Relaxed structures: Nb4Sn3

In Nb4Sn3, every Sn atom was replaced by Si, Ge or Pb. Each began in the structure of Nb4Sn3, and the atoms and the lattice relaxed within its symmetry.

Nb4Si3 (I4/mmm), relaxed in PBEsol (VASP):
{"group": "I4/mmm", "cell": {"a": 3.367, "c": 19.383}, "sites": [["Nb", "4e", 0, 0, 0.1481], ["Nb", "4e", 0, 0, 0.4298], ["Si", "2a", 0, 0, 0], ["Si", "4e", 0, 0, 0.2868]]}

Nb4Ge3 (I4/mmm), relaxed in PBEsol (VASP):
{"group": "I4/mmm", "cell": {"a": 3.431, "c": 19.622}, "sites": [["Ge", "2a", 0, 0, 0], ["Ge", "4e", 0, 0, 0.2891], ["Nb", "4e", 0, 0, 0.1468], ["Nb", "4e", 0, 0, 0.4297]]}

Nb4Pb3 (I4/mmm), relaxed in PBEsol (VASP):
{"group": "I4/mmm", "cell": {"a": 3.573, "c": 22.568}, "sites": [["Nb", "4e", 0, 0, 0.1307], ["Nb", "4e", 0, 0, 0.4305], ["Pb", "2a", 0, 0, 0], ["Pb", "4e", 0, 0, 0.2968]]}

Nb4Ge3 (I4/mmm), held on the lattice of Nb4Sn3, relaxed in r2SCAN (VASP):
{"group": "I4/mmm", "cell": {"a": 3.604, "c": 21.139}, "sites": [["Ge", "2a", 0, 0, 0], ["Ge", "4e", 0, 0, 0.2969], ["Nb", "4e", 0, 0, 0.143], ["Nb", "4e", 0, 0, 0.4322]]}

Nb4Ge3 (I4/mmm), held on the lattice of Nb4Sn3, relaxed in PBEsol (VASP):
{"group": "I4/mmm", "cell": {"a": 3.566, "c": 21.073}, "sites": [["Ge", "2a", 0, 0, 0], ["Ge", "4e", 0, 0, 0.2952], ["Nb", "4e", 0, 0, 0.1417], ["Nb", "4e", 0, 0, 0.4322]]}
